Relaxed structures: Ge2Sc2Se5

Sheets with different numbers of (0001) layers were taken from layered Ge2Sc2Se5, stacked as in the bulk. Indices refer to the conventional cell of the ordered crystal (P-3m1). Each sheet stands free in vacuum, and its atoms and in-plane lattice relaxed.

A sheet of Ge2Sc2Se5 (P-3m1), 1 layer, relaxed in r2SCAN+rVV10 (VASP):
9
Lattice="3.9109 0 0 -1.9555 3.387 0 0 0 25.8068" pbc="T T F"
Se 0 2.258 6.531
Sc 0 0 7.836
Se 1.955 1.129 9.62
Ge 0 2.258 11.283
Se 0 0 12.903
Ge 1.955 1.129 14.524
Se 0 2.258 16.186
Sc 0 0 17.971
Se 1.955 1.129 19.276

A sheet of Ge2Sc2Se5 (P-3m1), 2 layers, relaxed in r2SCAN+rVV10 (VASP):
18
Lattice="3.9107 0 0 -1.9553 3.3867 0 0 0 41.7288" pbc="T T F"
Se 0 2.258 6.529
Sc 0 0 7.834
Se 1.955 1.129 9.618
Ge 0 2.258 11.28
Se 0 0 12.902
Ge 1.955 1.129 14.523
Se 0 2.258 16.186
Sc 0 0 17.967
Se 1.955 1.129 19.275
Se 0 2.258 22.454
Sc 0 0 23.762
Se 1.955 1.129 25.543
Ge 0 2.258 27.206
Se 0 0 28.827
Ge 1.955 1.129 30.449
Se 0 2.258 32.111
Sc 0 0 33.895
Se 1.955 1.129 35.2
